Relaxed structures: UFe8Al4

The amount of Co in UFe8Al4 was varied, by putting it in place of one Fe atom (site 2 of 2) in cells of 26 and 13 atoms. In each cell the atoms and the lattice relaxed.

UFe8Al4 (I4/mmm), spin-polarized, relaxed in PBEsol (our DFT code) (doubtful):
{"group": "I4/mmm", "cell": {"a": 8.378, "c": 4.698}, "sites": [["Al", "8i", 0, 0.3473, 0], ["Fe", "8f", 0.25, 0.25, 0.25], ["Fe", "8j", 0, 0.223, 0.5], ["U", "2a", 0, 0, 0]]}

UFe8Al4 (I4/mmm), spin-polarized, relaxed in r2SCAN (our DFT code) (doubtful):
{"group": "I4/mmm", "cell": {"a": 8.634, "c": 4.845}, "sites": [["Al", "8i", 0, 0.349, 0], ["Fe", "8f", 0.25, 0.25, 0.25], ["Fe", "8j", 0, 0.2201, 0.5], ["U", "2a", 0, 0, 0]]}

Co substituting for Fe (site 2 of 2) in UFe8Al4 (I4/mmm), 6.25% Co, spin-polarized, relaxed in PBEsol (our DFT code) (doubtful):
26
Lattice="4.1897 4.1915 2.3432 4.1897 -4.1915 2.3432 4.1914 -4.1915 -7.0327" pbc="T T T"
Fe 6.271 -2.103 -5.859
Al 8.378 -5.466 -4.689
Fe 6.064 -4.191 -4.691
Fe 4.191 -2.31 -4.689
Fe 2.111 -2.103 -3.518
Fe 6.289 -2.096 -3.516
Fe 10.471 -2.097 -3.518
U 4.192 -4.189 -2.325
Al 7.101 -4.192 -2.344
Al 9.661 -4.192 -2.347
Fe 8.381 -1.87 -2.345
Al 4.194 -1.275 -2.345
Fe 6.508 0 -2.343
Fe 2.109 -2.105 -1.169
Fe 6.29 -2.097 -1.173
Fe 10.473 -2.096 -1.175
Fe 6.053 -4.197 0.001
Al 8.38 -2.908 0.008
Fe 4.19 -2.3 -0.001
Al 2.908 0.001 -0.001
Al 5.473 0.001 0
Fe 6.272 -2.105 1.168
U 4.188 -4.189 2.323
Co 8.38 -1.882 2.343
Fe 6.517 -0.005 2.341
Al 4.19 1.284 2.334

Co substituting for Fe (site 2 of 2) in UFe8Al4 (I4/mmm), 12.5% Co, spin-polarized, relaxed in PBEsol (our DFT code) (doubtful):
13
Lattice="0 0 -4.6876 4.1894 -4.1935 -2.3438 -4.1894 -4.1935 2.3438" pbc="T T T"
Fe 2.324 -4.199 -4.688
Fe -2.085 -6.299 -3.513
Fe 2.085 -6.299 -3.513
Fe 0 -6.481 -2.344
Al -1.283 -4.192 -2.344
Al 1.283 -4.192 -2.344
Co 0 -1.884 -2.344
Fe -2.085 -6.299 -1.174
Fe 2.085 -6.299 -1.174
U 0 -8.384 0
Al 0 -5.465 0
Fe -2.324 -4.199 0
Al 0 -2.905 0

Co substituting for Fe (site 2 of 2) in UFe8Al4 (I4/mmm), 12.5% Co, spin-polarized, relaxed in r2SCAN (VASP) (doubtful):
13
Lattice="0 0 -4.821 4.2723 -4.3158 -2.4105 -4.2723 -4.3158 2.4105" pbc="T T T"
Fe 2.475 -4.299 -4.821
Fe -2.124 -2.15 -3.613
Fe 2.124 -2.15 -3.613
Fe 0 -6.648 -2.41
Al -1.296 -4.314 -2.41
Al 1.296 -4.314 -2.41
Co 0 -2.039 -2.41
Fe -2.124 -2.15 -1.208
Fe 2.124 -2.15 -1.208
Al 0 -5.618 0
Fe -2.475 -4.299 0
Al 0 -3.02 0
U 0 -0.008 0
